Relaxed structures: RbAg3S2

In RbAg3S2, one S atom in 12 (site 2 of 2) was replaced by P, As or I. All runs used one cell of 36 atoms, in which the atoms and the lattice relaxed.

RbAg3S2 (C2/m), relaxed in PBEsol:
{"group": "C2/m", "cell": {"a": 15.759, "b": 4.229, "c": 8.738, "beta": 114.22}, "sites": [["Ag", "4i", 0.0588, 0, 0.4018], ["Ag", "4i", 0.0954, 0.5, 0.6482], ["Ag", "4i", 0.1884, 0.5, 0.414], ["Rb", "4i", 0.1347, 0, 0.043], ["S", "4i", 0.0187, 0.5, 0.2213], ["S", "4i", 0.1951, 0, 0.7011]]}

P substituting for S (site 2 of 2) in RbAg3S2 (C2/m), 1 in 12, relaxed in PBEsol:
36
Lattice="-3.6037 0 7.9822 -7.9232 -6.2961 -0.065 7.9232 -6.2961 0.065" pbc="T T T"
Rb -5.952 -6.279 0.311
Rb 1.989 -8.395 0.361
Rb 1.972 -4.215 0.376
S -0.485 -10.484 1.776
S -0.485 -6.305 1.776
S -0.56 -2.099 1.791
S -4.178 -4.224 2.298
S -4.153 -8.395 2.364
S 3.745 -6.269 2.363
Ag -2.781 -10.536 2.776
Ag -2.781 -6.254 2.776
Ag -2.87 -2.099 2.978
Ag -8.444 -6.298 3.146
Ag -6.45 -8.395 3.183
Ag -0.522 -8.395 3.216
Ag -0.521 -4.195 3.211
Ag 1.512 -6.344 3.33
Ag -6.411 -4.15 3.265
Ag -5.086 -6.279 4.56
Ag 2.838 -4.215 4.625
Ag -3.081 -8.395 4.718
Ag -3.04 -4.187 4.844
Ag 2.788 -8.395 4.904
Ag 4.883 -6.306 4.909
Ag -0.783 -10.533 5.195
Ag -0.783 -6.257 5.195
Ag -0.849 -2.099 5.256
S -7.31 -6.317 5.527
S 0.489 -8.395 5.611
S 0.614 -4.176 5.592
S -3.096 -10.473 6.141
S -3.096 -6.317 6.141
P -3.105 -2.099 6.156
Rb -5.573 -8.395 7.603
Rb 2.31 -6.279 7.736
Rb -5.613 -4.214 7.671

As substituting for S (site 2 of 2) in RbAg3S2 (C2/m), 1 in 12, relaxed in PBEsol:
36
Lattice="-3.6034 0 7.9846 -7.9304 -6.317 -0.0685 7.9304 -6.317 0.0685" pbc="T T T"
Rb -5.919 -6.255 0.321
Rb 1.989 -8.423 0.378
Rb 2.011 -4.273 0.389
S -0.482 -10.514 1.781
S -0.482 -6.331 1.781
S -0.572 -2.106 1.777
S -4.173 -4.237 2.31
S -4.155 -8.423 2.377
S 3.757 -6.291 2.379
Ag -2.779 -10.558 2.773
Ag -2.779 -6.287 2.773
Ag -2.855 -2.106 3.005
Ag -6.466 -8.423 3.14
Ag -8.467 -6.323 3.134
Ag -0.483 -8.423 3.225
Ag -0.536 -4.206 3.203
Ag 1.516 -6.325 3.338
Ag -6.415 -4.203 3.269
Ag -5.087 -6.343 4.559
Ag 2.843 -4.185 4.628
Ag -3.045 -8.423 4.734
Ag 2.771 -8.423 4.846
Ag -3.069 -4.227 4.815
Ag 4.861 -6.301 4.884
Ag -0.794 -10.561 5.192
Ag -0.794 -6.284 5.192
Ag -0.806 -2.106 5.231
S -7.316 -6.322 5.513
S 0.486 -8.423 5.626
S 0.614 -4.207 5.582
S -3.102 -10.508 6.15
S -3.102 -6.338 6.15
As -3.116 -2.106 6.265
Rb -5.575 -8.423 7.606
Rb 2.294 -6.281 7.734
Rb -5.636 -4.247 7.665

I substituting for S (site 2 of 2) in RbAg3S2 (C2/m), 1 in 12, relaxed in PBEsol:
36
Lattice="-3.5379 0 8.0576 -7.9566 -6.3231 -0.144 7.9566 -6.3231 0.144" pbc="T T T"
Rb -5.862 -6.167 0.275
Rb 2.094 -4.372 0.419
Rb 1.983 -8.431 0.499
S -0.608 -2.108 1.624
S -0.374 -10.523 1.85
S -0.374 -6.339 1.85
S -4.251 -8.431 2.216
S -4.307 -4.104 2.425
S 3.649 -6.435 2.569
Ag -2.599 -10.187 2.871
Ag -6.589 -8.431 2.887
Ag -2.599 -6.675 2.871
Ag -8.722 -6.335 2.992
Ag -2.725 -2.108 2.999
Ag -0.766 -4.204 3.136
Ag -0.232 -8.431 3.371
Ag -6.427 -4.715 3.559
Ag 1.529 -5.824 3.703
Ag 2.573 -8.431 4.2
Ag -4.949 -9.947 4.58
Ag -4.949 -6.915 4.58
Ag -3.272 -4.582 4.587
Ag 4.684 -5.957 4.731
Ag -0.518 -2.108 5.066
Ag -2.611 -8.431 5.164
Ag -0.785 -10.593 5.276
Ag -0.785 -6.268 5.276
S -7.209 -6.309 5.522
S 0.748 -4.229 5.666
S 0.669 -8.431 5.799
I -3.09 -2.108 6.305
S -3.099 -10.59 6.368
S -3.099 -6.271 6.368
Rb -5.627 -4.33 7.685
Rb -5.467 -8.431 7.773
Rb 2.329 -6.209 7.829
